Crystal record: Au2GeSe2Te (Imm2)

Au2GeSe2Te was derived from Cu2GeSe2Te (Imm2) by replacing Cu by Au.

r2SCAN: meta-GGA DFT (our DFT code), gave the structure
HSE06: hybrid DFT (our DFT code), relaxed for itself
PBEsol: plane-wave DFT (our DFT code), relaxed for itself
PET-OMAD-S: machine-learned potential, relaxed for itself

Computing times, on virtual CPUs of a shared AMD EPYC server
Method | k-points | One run
r2SCAN (our DFT code) | 9×9×9 | 3.5 min on 2 CPUs
PBEsol (our DFT code) | 9×9×9 | 2.9 min on 1 CPU
r2SCAN+SOC (our DFT code) | 9×9×9 | 2.4 min on 8 CPUs
HSE06 (our DFT code) | 9×9×9 | 2.1 min on 16 CPUs
PET-OMAD-S | n/a | under 1 s on 1 CPU
One run is the wall time to compute the 6-atom cell from scratch, at fixed geometry with those k-points, plus any analysis of its bands, orbitals and charges, which differs between methods.

A machine-learned potential finds that this structure, once disturbed, distorts and gains at least 29 meV per atom. HSE06 tends to make a metal's bands too wide and its moments too large, so a GGA is often nearer to measurement. The density of states is a broadened average over interpolated bands, and can be 20% or more from the value at the Fermi level itself.

Property | r2SCAN | HSE06 | PBEsol | PET-OMAD-S
Formation energy (eV/atom) | −0.035 | −0.073 | −0.002 | 0.010
Volume per atom (Å³) | 27.02 | 27.01 | 26.38 | 26.42
Bulk modulus (GPa) | n/a | n/a | n/a | 63
Density of states at E_F (states/eV per atom) | 0.16 | 0.05 | 0.20 | n/a
Highest phonon at Γ (cm⁻¹) | 252 | n/a | 243 | 239

It has no band gap in r2SCAN, and the states at the Fermi level are mainly Se p and Au d. It has none in HSE06 either. GAM in the program VASP disagrees on the volume per atom, giving 30.02 Å³.

At 0 K, r2SCAN finds it unstable, with imaginary vibration at the zone centre (down to 28i cm⁻¹).

The crystal is orthorhombic (Imm2). Its primitive cell in extended XYZ format, in Å:
6
Lattice="-4.3471 0 0 0 0 -6.0491 2.1736 -6.1662 -3.0246" pbc="T T T"
Au 0 -4.214 -5.954
Au -2.174 -1.952 -2.93
Ge 0 0 -0.409
Se 0 -2.067 -1.612
Se -2.174 -4.099 -4.636
Te -2.174 0 -4.831